Computed properties of Au3In4 (C2/m)

The starting structure is a calculated one from the Alexandria database (agm002281859).

VASP relaxed the cell in PBEsol, with PBE PAW potentials (In_d, Au), a 500 eV cutoff, Gaussian smearing of 0.1 eV. A copy was also relaxed with the machine-learned potential SevenNet-0, r2SCAN (VASP) and TM (VASP).

Computing times, on virtual CPUs of a shared Intel Xeon server
Method | k-points | One run
PBEsol (VASP) | 10×10×4 | 3 min on 2 CPUs
r2SCAN (VASP) | 10×10×4 | 2.8 min on 6 CPUs
TM (VASP) | 10×10×4 | 2.5 min on 6 CPUs
SevenNet-0 | n/a | under 1 s on 1 CPU
One run is the wall time to compute the 7-atom cell from scratch, at fixed geometry with those k-points, plus any analysis of its bands, orbitals and charges, which differs between methods.

The relaxed crystal lies within 0.1 Å of the higher symmetry R-3m. In a test of crystals so near a higher symmetry, about one in twenty had stopped over 1 meV per atom short of its minimum. TM is Tao and Mo's meta-GGA, which comes from an expansion of the density matrix. The density of states is a broadened average over interpolated bands, and can be 20% or more from the value at the Fermi level itself.

Method | Formation energy (eV/atom) | Volume per atom (Å³) | Bulk modulus (GPa) | Density of states at E_F (states/eV per atom)
PBEsol | −0.235 | 22.46 | n/a | 0.36
SevenNet-0 | −0.240 | 24.15 | 55 | n/a
r2SCAN | −0.292 | 22.98 | n/a | 0.35
TM | −0.161 | 22.40 | n/a | 0.35

It has no band gap in PBEsol, and the states at the Fermi level are mainly In p, Au p and Au d.

At 0 K, SevenNet-0 finds no imaginary vibration in a supercell of 28 atoms.

The crystal is monoclinic (C2/m). Its primitive cell in POSCAR format:
Au3In4
1.0
3.772 -2.214 -0.0064
3.772 2.214 -0.0064
-2.4791 0 9.4174
In Au
4 3
Direct
0.2 0.2 0.5955
0.8 0.8 0.4045
0.3836 0.3836 0.1417
0.6164 0.6164 0.8583
0 0 0
0.0983 0.0983 0.2912
0.9017 0.9017 0.7088